Crystal record: VPd4Pt (C2/m)

This crystal was derived from VPt5 (C2/m) by replacing 80% of the Pt by Pd in an ordered pattern.

How was it computed?
The geometry is from r2SCAN (500 eV cutoff) under symmetry constraints. Values from PBEsol and the machine-learned potential PET-OMat-S follow a separate relaxation.

Computing times, on virtual CPUs of a shared AMD EPYC server
Method | k-points | One run
r2SCAN | 9×9×8 | 1.7 min on 2 CPUs
PBEsol | 9×9×8 | 1.9 min on 1 CPU
PET-OMat-S | n/a | under 1 s on 1 CPU
PBEsol+DMFT (w2dynamics) | 8×8×8 | not given
One run is the wall time to compute the 6-atom cell from scratch, at fixed geometry with those k-points, plus any analysis of its bands, orbitals and charges, which differs between methods. DMFT's k-points and times are for primitive cells, which can have fewer atoms, and one run covers its bands and all the iterations of its loop.

r2SCAN tends to overstate a metal's moments. Bulk VPd4Pt was computed with parallel spins. At its relaxed geometry under PBEsol, one antiparallel start ends about 15 meV per magnetic atom higher, and no other order was tried. That test may not hold for r2SCAN, which finds much larger moments.

Where are the atoms?
{"space_group": "C2/m (No. 12)", "abc_angstrom": [4.766, 8.303, 4.741], "angles": [90, 109.4, 90], "sites": [["V", "2a", 0, 0, 0], ["Pt", "2d", 0, 0.5, 0.5], ["Pd", "4g", 0, 0.3345, 0], ["Pd", "4h", 0, 0.1644, 0.5]]}

What does the calculation predict?
Property | Method and value
Formation energy (eV/atom) | r2SCAN gives −0.246, PBEsol gives −0.222, PET-OMat-S gives −0.225
Spin moment per atom (μB) | r2SCAN gives 0.29, PBEsol gives 0.17
Volume per atom (Å³) | r2SCAN gives 14.75, PBEsol gives 14.30, PET-OMat-S gives 14.90
Bulk modulus (GPa) | r2SCAN gives 195, PBEsol gives 223, PET-OMat-S gives 184

It has no band gap in r2SCAN, and the states at the Fermi level are mainly Pd d and V d. Dynamical mean-field theory (PBEsol+DMFT in w2dynamics; U = 5.1 eV and J = 0.7 eV on Pd d; U = 4.9 eV and J = 0.64 eV on V d) describes the paramagnet at 600 K. Such results depend on U and J. The paramagnet is a metal whose quasiparticles are damped, so its mass enhancement is rough. It has a mass enhancement of 1.7 and unscreened d moments of up to 1.4 μB.

What is known of its stability?
At 0 K, PBEsol finds no imaginary vibration at the zone centre. Its r2SCAN energy of mixing from VPt5 and VPd5 in the C2/m structure is −7 meV/atom.